K4AuI2Cl (Imma)

K4AuI2Cl was modelled from Rb4AuI2Cl (P2/m) by rearranging the I and Au atoms into a pattern of space group P-1, then replacing Rb by K, then rearranging the I and Au atoms into a pattern of space group Imma.

How was it computed?
The geometry is from HSE06 (VASP, 450 eV cutoff) under symmetry constraints. Single-point runs followed with G0W0@r2SCAN (VASP). Values from r2SCAN (VASP) follow a separate relaxation.

Computing times, on virtual CPUs of a shared Intel Xeon server
Method | k-points | One run
HSE06 (VASP) | 2×2×2 | 9.9 min on 16 CPUs
r2SCAN (VASP) | 4×4×4 | 3.4 min on 12 CPUs
DD-PBE0 (VASP) | 2×2×2 | 4.7 min on 16 CPUs
G0W0@r2SCAN (VASP) | 2×2×2 | 20 min on 16 CPUs
One run is the wall time to compute the 16-atom cell from scratch, at fixed geometry with those k-points, plus any analysis of its bands, orbitals and charges, which differs between methods. One run of DD-PBE0 (VASP) leaves out the run for its permittivity. Semilocal runs correct the energies, forces and stresses of HSE06 (VASP) for a coarse k-mesh, and a single run's time leaves them out.

The G0W0@r2SCAN gap is rough, as its basis and k-mesh aren't fully converged. Spin-orbit coupling is left out of the properties listed below, though the crystal holds I. The formation energy's elemental references include the I2 molecule. The HSE06 k-mesh is coarse, which can put its gap about 0.05 eV off.

Where are the atoms?
The crystal is orthorhombic (Imma). Its primitive cell in POSCAR format:
K4AuI2Cl
1.0
0.0007 -9.7202 -0.0013
8.4341 -4.8595 0.0186
-2.8201 4.8589 7.949
Cl K I Au
2 8 4 2
Direct
0 0 0.5
0.5 0 0.5
0.253 0.2286 0.7345
0.747 0.2345 0.7286
0.747 0.7714 0.2655
0.253 0.7655 0.2714
0.7543 0.2397 0.2603
0.2664 0.2397 0.2603
0.7336 0.7603 0.7397
0.2457 0.7603 0.7397
0.5 0.5 0
0 0.5 0
0 0.5 0.5
0 0 0
0.5 0.5 0.5
0.5 0 0

What does the calculation predict?
Property | Method and value
Band gap (eV) | HSE06 gives 3.73, G0W0@r2SCAN gives 5.41, r2SCAN gives 3.54
Formation energy (eV/atom) | HSE06 gives −1.387, r2SCAN gives −1.512
Volume per atom (Å³) | HSE06 gives 40.76, r2SCAN gives 39.18
Harmonic-mean electron mass (m_e) | r2SCAN gives 0.769

In HSE06 the gap is direct in this ordered cell.

What is known of its stability?
At 0 K, the machine-learned potential PET-OMAD-S finds no imaginary vibration at the zone centre.